Relaxed structures: CuTeSe

The amount of P in CuTeSe was varied, by putting it in place of one Se atom in cells of 24 and 12 atoms. In each cell the atoms and the lattice relaxed.

CuTeSe (P213), relaxed in vdW-DF (SIESTA):
{"group": "P2_13", "cell": {"a": 6.613}, "sites": [["Cu", "4a", 0.0108, 0.0108, 0.0108], ["Se", "4a", 0.1129, 0.8871, 0.3871], ["Te", "4a", 0.1188, 0.6188, 0.8812]]}

P substituting for Se in CuTeSe (P213), 12.5% P, relaxed in r2SCAN (VASP):
{"group": "R3", "cell": {"a": 8.991, "c": 22.121}, "sites": [["Cu", "3a", 0, 0, 0.4946], ["Cu", "3a", 0, 0, 0.9942], ["Cu", "9b", 0.1573, 0.3396, 0.8353], ["Cu", "9b", 0.1726, 0.362, 0.3364], ["P", "3a", 0, 0, 0.693], ["Se", "3a", 0, 0, 0.1954], ["Se", "9b", 0.0905, 0.4073, 0.6023], ["Se", "9b", 0.0916, 0.4075, 0.1017], ["Te", "3a", 0, 0, 0.3108], ["Te", "3a", 0, 0, 0.8041], ["Te", "9b", 0.0062, 0.7535, 0.0638], ["Te", "9b", 0.0093, 0.7538, 0.563]]}

P substituting for Se in CuTeSe (P213), 12.5% P, relaxed in PBEsol (Quantum ESPRESSO):
{"group": "R3", "cell": {"a": 8.815, "c": 21.774}, "sites": [["Cu", "3a", 0, 0, 0.008], ["Cu", "3a", 0, 0, 0.5077], ["Cu", "9b", 0.0094, 0.4878, 0.4971], ["Cu", "9b", 0.0273, 0.4988, 0.9965], ["P", "3a", 0, 0, 0.3084], ["Se", "3a", 0, 0, 0.8064], ["Se", "9b", 0.0113, 0.2566, 0.0637], ["Se", "9b", 0.0127, 0.2565, 0.5643], ["Te", "3a", 0, 0, 0.193], ["Te", "3a", 0, 0, 0.6856], ["Te", "9b", 0.0036, 0.7515, 0.9375], ["Te", "9b", 0.0828, 0.6668, 0.1045]]}

P substituting for Se in CuTeSe (P213), 12.5% P, relaxed in vdW-DF (SIESTA):
{"group": "R3", "cell": {"a": 9.286, "c": 22.888}, "sites": [["Cu", "3a", 0, 0, 0.4938], ["Cu", "3a", 0, 0, 0.9936], ["Cu", "9b", 0.1569, 0.3408, 0.8355], ["Cu", "9b", 0.1728, 0.3653, 0.3367], ["P", "3a", 0, 0, 0.6929], ["Se", "3a", 0, 0, 0.1953], ["Se", "9b", 0.0894, 0.4074, 0.6024], ["Se", "9b", 0.0908, 0.4083, 0.1017], ["Te", "3a", 0, 0, 0.3116], ["Te", "3a", 0, 0, 0.804], ["Te", "9b", 0.0049, 0.753, 0.0638], ["Te", "9b", 0.0083, 0.7535, 0.5628]]}

P substituting for Se in CuTeSe (P213), 25% P, relaxed in r2SCAN (VASP):
{"group": "R3", "cell": {"a": 8.923, "c": 11.076}, "sites": [["Cu", "3a", 0, 0, 0.0135], ["Cu", "9b", 0.1694, 0.8079, 0.3261], ["P", "3a", 0, 0, 0.6106], ["Se", "9b", 0.0903, 0.684, 0.7958], ["Te", "3a", 0, 0, 0.3876], ["Te", "9b", 0.0057, 0.2534, 0.8742]]}

P substituting for Se in CuTeSe (P213), 25% P, relaxed in PBEsol (Quantum ESPRESSO):
{"group": "R3", "cell": {"a": 8.73, "c": 10.948}, "sites": [["Cu", "3a", 0, 0, 0.0161], ["Cu", "9b", 0.1625, 0.8032, 0.3258], ["P", "3a", 0, 0, 0.6135], ["Se", "9b", 0.0883, 0.6783, 0.7946], ["Te", "3a", 0, 0, 0.3819], ["Te", "9b", 0.0844, 0.4127, 0.5424]]}

P substituting for Se in CuTeSe (P213), 25% P, relaxed in vdW-DF (SIESTA):
{"group": "R3", "cell": {"a": 9.226, "c": 11.451}, "sites": [["Cu", "3a", 0, 0, 0.0141], ["Cu", "9b", 0.1696, 0.8045, 0.3258], ["P", "3a", 0, 0, 0.6107], ["Se", "9b", 0.0891, 0.6823, 0.7959], ["Te", "3a", 0, 0, 0.388], ["Te", "9b", 0.0046, 0.2527, 0.874]]}
